Relaxed structures: TaS2

Biaxial strain was applied to TaS2 in the (0001) plane. Positive strain is tensile. The atoms and the rest of the lattice relaxed, so that the only stress is the imposed one.

TaS2 (R-3m), -0.8% biaxial strain in the (0001) plane, relaxed in r2SCAN+D3(BJ) (our DFT code):
{"group": "R-3m", "cell": {"a": 3.335, "c": 18.184}, "sites": [["S", "6c", 0, 0, 0.2492], ["Ta", "3a", 0, 0, 0]]}

TaS2 (R-3m), -0.8% biaxial strain in the (0001) plane, relaxed in rVV10 (our DFT code):
{"group": "R-3m", "cell": {"a": 3.377, "c": 18.301}, "sites": [["S", "6c", 0, 0, 0.2484], ["Ta", "3a", 0, 0, 0]]}

TaS2 (R-3m), -0.8% biaxial strain in the (0001) plane, relaxed in LDA (GPAW):
{"group": "R-3m", "cell": {"a": 3.265, "c": 17.817}, "sites": [["S", "6c", 0, 0, 0.2465], ["Ta", "3a", 0, 0, 0]]}

TaS2 (R-3m), -0.8% biaxial strain in the (0001) plane, relaxed in r2SCAN+rVV10 (VASP):
{"group": "R-3m", "cell": {"a": 3.342, "c": 18.268}, "sites": [["S", "6c", 0, 0, 0.2495], ["Ta", "3a", 0, 0, 0]]}

TaS2 (R-3m), -0.8% biaxial strain in the (0001) plane, relaxed in HSE06+D3(BJ) (our DFT code):
{"group": "R-3m", "cell": {"a": 3.277, "c": 17.597}, "sites": [["S", "6c", 0, 0, 0.2456], ["Ta", "3a", 0, 0, 0]]}

TaS2 (R-3m), -1.6% biaxial strain in the (0001) plane, relaxed in r2SCAN+D3(BJ) (our DFT code):
{"group": "R-3m", "cell": {"a": 3.308, "c": 18.239}, "sites": [["S", "6c", 0, 0, 0.2488], ["Ta", "3a", 0, 0, 0]]}

TaS2 (R-3m), -1.6% biaxial strain in the (0001) plane, relaxed in rVV10 (our DFT code):
{"group": "R-3m", "cell": {"a": 3.349, "c": 18.372}, "sites": [["S", "6c", 0, 0, 0.2481], ["Ta", "3a", 0, 0, 0]]}

TaS2 (R-3m), -1.6% biaxial strain in the (0001) plane, relaxed in LDA (GPAW):
{"group": "R-3m", "cell": {"a": 3.239, "c": 17.875}, "sites": [["S", "6c", 0, 0, 0.2461], ["Ta", "3a", 0, 0, 0]]}

TaS2 (R-3m), -1.6% biaxial strain in the (0001) plane, relaxed in r2SCAN+rVV10 (VASP):
{"group": "R-3m", "cell": {"a": 3.315, "c": 18.329}, "sites": [["S", "6c", 0, 0, 0.2491], ["Ta", "3a", 0, 0, 0]]}

TaS2 (R-3m), -1.6% biaxial strain in the (0001) plane, relaxed in HSE06+D3(BJ) (our DFT code):
{"group": "R-3m", "cell": {"a": 3.251, "c": 17.642}, "sites": [["S", "6c", 0, 0, 0.2452], ["Ta", "3a", 0, 0, 0]]}

TaS2 (R-3m), -2.4% biaxial strain in the (0001) plane, relaxed in r2SCAN+D3(BJ) (our DFT code):
{"group": "R-3m", "cell": {"a": 3.281, "c": 18.296}, "sites": [["S", "6c", 0, 0, 0.2485], ["Ta", "3a", 0, 0, 0]]}

TaS2 (R-3m), -2.4% biaxial strain in the (0001) plane, relaxed in rVV10 (our DFT code):
{"group": "R-3m", "cell": {"a": 3.322, "c": 18.445}, "sites": [["S", "6c", 0, 0, 0.2478], ["Ta", "3a", 0, 0, 0]]}

TaS2 (R-3m), -2.4% biaxial strain in the (0001) plane, relaxed in LDA (GPAW):
{"group": "R-3m", "cell": {"a": 3.212, "c": 17.931}, "sites": [["S", "6c", 0, 0, 0.2457], ["Ta", "3a", 0, 0, 0]]}

TaS2 (R-3m), -2.4% biaxial strain in the (0001) plane, relaxed in r2SCAN+rVV10 (VASP):
{"group": "R-3m", "cell": {"a": 3.288, "c": 18.391}, "sites": [["S", "6c", 0, 0, 0.2488], ["Ta", "3a", 0, 0, 0]]}

TaS2 (R-3m), -2.4% biaxial strain in the (0001) plane, relaxed in HSE06+D3(BJ) (our DFT code):
{"group": "R-3m", "cell": {"a": 3.225, "c": 17.691}, "sites": [["S", "6c", 0, 0, 0.2448], ["Ta", "3a", 0, 0, 0]]}

TaS2 (R-3m), -2.4% biaxial strain in the (0001) plane, other dimensions held, relaxed in r2SCAN+D3(BJ) (our DFT code):
{"group": "R-3m", "cell": {"a": 3.281, "c": 18.128}, "sites": [["S", "6c", 0, 0, 0.2478], ["Ta", "3a", 0, 0, 0]]}

TaS2 (R-3m), -2.4% biaxial strain in the (0001) plane, other dimensions held, relaxed in rVV10 (our DFT code):
{"group": "R-3m", "cell": {"a": 3.322, "c": 18.231}, "sites": [["S", "6c", 0, 0, 0.2469], ["Ta", "3a", 0, 0, 0]]}

TaS2 (R-3m), -2.4% biaxial strain in the (0001) plane, other dimensions held, relaxed in LDA (GPAW):
{"group": "R-3m", "cell": {"a": 3.212, "c": 17.757}, "sites": [["S", "6c", 0, 0, 0.245], ["Ta", "3a", 0, 0, 0]]}

TaS2 (R-3m), -2.4% biaxial strain in the (0001) plane, other dimensions held, relaxed in r2SCAN+rVV10 (VASP):
{"group": "R-3m", "cell": {"a": 3.288, "c": 18.207}, "sites": [["S", "6c", 0, 0, 0.248], ["Ta", "3a", 0, 0, 0]]}

TaS2 (R-3m), -2.4% biaxial strain in the (0001) plane, other dimensions held, relaxed in HSE06+D3(BJ) (our DFT code):
{"group": "R-3m", "cell": {"a": 3.225, "c": 17.553}, "sites": [["S", "6c", 0, 0, 0.2442], ["Ta", "3a", 0, 0, 0]]}
